Relaxed structures: PtSe2

In PtSe2, one Se atom in 18 was replaced by As or Bi. All runs used one cell of 27 atoms, in which the atoms and the lattice relaxed.

As substituting for Se in PtSe2 (P-3m1), 1 in 18, relaxed in PBE+D3(BJ) (VASP):
{"group": "R3m", "cell": {"a": 11.316, "c": 14.403}, "sites": [["As", "3a", 0, 0, 0.3545], ["Pt", "9b", 0.2217, 0.1108, 0.1125], ["Pt", "9b", 0.222, 0.444, 0.1096], ["Pt", "9b", 0.222, 0.4441, 0.4437], ["Se", "3a", 0, 0, 0.0238], ["Se", "3a", 0, 0, 0.6887], ["Se", "9b", 0.1081, 0.2162, 0.2039], ["Se", "9b", 0.1097, 0.2194, 0.5301], ["Se", "9b", 0.1107, 0.2214, 0.8661], ["Se", "18c", 0.0003, 0.3326, 0.0225]]}
